Computed properties of Ba6Bi3S2 (I4/mmm)

This crystal was modelled from Ba6Bi3O2 (I4/mmm) by replacing O by S.

How was it computed?
The geometry is from r2SCAN (500 eV cutoff) under symmetry constraints. Values from the hybrid HSE06, PBEsol and the machine-learned potential MACE-MPA-0 follow a separate relaxation.

Computing times, on virtual CPUs of a shared AMD EPYC server
Method | k-points | One run
r2SCAN | 6×6×6 | 2.2 min on 1 CPU
PBEsol | 6×6×6 | 81 s on 1 CPU
r2SCAN+rVV10 | 6×6×6 | 52 s on 2 CPUs
HSE06 | 6×6×6 | 79 s on 16 CPUs
MACE-MPA-0 | n/a | under 1 s on 1 CPU
One run is the wall time to compute the 11-atom cell from scratch, at fixed geometry with those k-points, plus any analysis of its bands, orbitals and charges, which differs between methods.

A machine-learned potential finds that this structure, once disturbed, distorts and gains at least 16 meV per atom. The formation energy's elemental references include the S8 molecule. HSE06 tends to make a metal's bands too wide and its moments too large, so a GGA is often nearer to measurement. The density of states is a broadened average over interpolated bands, and can be 20% or more from the value at the Fermi level itself.

What does the calculation predict?
Formation energy (eV/atom): r2SCAN gives −1.484, HSE06 gives −1.396, PBEsol gives −1.251, MACE-MPA-0 gives −1.244
Volume per atom (Å³): r2SCAN gives 44.58, HSE06 gives 44.29, PBEsol gives 42.56, MACE-MPA-0 gives 46.03
Density of states within 0.4 eV of E_F (states/eV per atom): r2SCAN gives 0.45, HSE06 gives 0.32, PBEsol gives 0.44
Highest phonon at Γ (cm⁻¹): PBEsol gives 228, MACE-MPA-0 gives 216

It has no band gap in r2SCAN, and the states at the Fermi level are mainly Bi p. It has none in HSE06 either.

What is known of its stability?
At 0 K, r2SCAN finds almost no stiffness against one strain.

Where are the atoms?
The crystal is tetragonal, I4/mmm (No. 139), with a = 5.957 Å, c = 27.642 Å. Its sites are S 4e (0, 0, 0.4033); Ba 4e (0, 0, 0.2959), 8g (0, 1/2, 0.0812); Bi 2a (0, 0, 0), 4e (0, 0, 0.1683).